Relaxed structures: Ca2Sn

Films of Ca2Sn with (001) faces were cut to different thicknesses. Each has the bulk's composition, and bare surfaces. The in-plane lattice was held at the bulk's, and all atoms relaxed.

The (001) surface of Ca2Sn (Pnma), 4.8 Å film, relaxed in PBE (VASP):
6
Lattice="7.8035 0 0 0 5.1309 0 0 0 16.4403" pbc="T T F"
Ca 0.332 1.283 5.884
Ca 4.282 3.848 7.644
Sn 2.322 1.283 8.19
Sn 6.224 1.283 8.25
Ca 0.38 3.848 8.796
Ca 4.234 1.283 10.557

The (001) surface of Ca2Sn (Pnma), 9.6 Å film, relaxed in PBE (VASP):
12
Lattice="7.8035 0 0 0 5.1309 0 0 0 21.2412" pbc="T T F"
Ca 0.997 1.283 6.261
Sn 5.78 1.283 7.055
Ca 3.843 3.848 7.532
Ca 7.456 3.848 8.673
Sn 1.864 1.283 9.297
Ca 5.229 1.283 10.12
Ca 2.574 3.848 11.122
Sn 5.939 3.848 11.944
Ca 0.347 1.283 12.568
Ca 3.96 1.283 13.709
Sn 2.024 3.848 14.186
Ca 6.806 3.848 14.98

The (001) surface of Ca2Sn (Pnma), 14.4 Å film, relaxed in PBE (VASP):
18
Lattice="7.8035 0 0 0 5.1309 0 0 0 26.042" pbc="T T F"
Ca 1.11 1.283 6.296
Sn 5.86 1.283 6.964
Ca 3.938 3.848 7.515
Ca 7.514 3.848 8.669
Sn 1.904 1.283 9.359
Ca 5.197 1.283 9.996
Ca 2.603 3.848 11.162
Sn 5.905 3.848 11.756
Ca 0.217 1.283 12.427
Ca 4.119 1.283 13.615
Sn 2.004 3.848 14.286
Ca 6.505 3.848 14.88
Ca 1.295 1.283 16.046
Sn 5.806 1.283 16.683
Ca 3.612 3.848 17.373
Ca 0.036 3.848 18.527
Sn 1.959 1.283 19.078
Ca 5.012 1.283 19.746

The (001) surface of Ca2Sn (Pnma), 19.2 Å film, relaxed in PBE (VASP):
24
Lattice="7.8035 0 0 0 5.1309 0 0 0 30.8429" pbc="T T F"
Ca 1.148 1.283 6.294
Sn 5.89 1.283 6.943
Ca 3.963 3.848 7.514
Ca 7.527 3.848 8.651
Sn 1.906 1.283 9.368
Ca 5.191 1.283 9.967
Ca 2.599 3.848 11.173
Sn 5.899 3.848 11.688
Ca 0.196 1.283 12.404
Ca 4.099 1.283 13.597
Sn 1.989 3.848 14.314
Ca 6.53 3.848 14.78
Ca 1.273 1.283 16.063
Sn 5.815 1.283 16.529
Ca 3.704 3.848 17.246
Ca 7.607 3.848 18.439
Sn 1.904 1.283 19.155
Ca 5.204 1.283 19.67
Ca 2.612 3.848 20.875
Sn 5.897 3.848 21.475
Ca 0.277 1.283 22.192
Ca 3.84 1.283 23.329
Sn 1.913 3.848 23.9
Ca 6.656 3.848 24.549
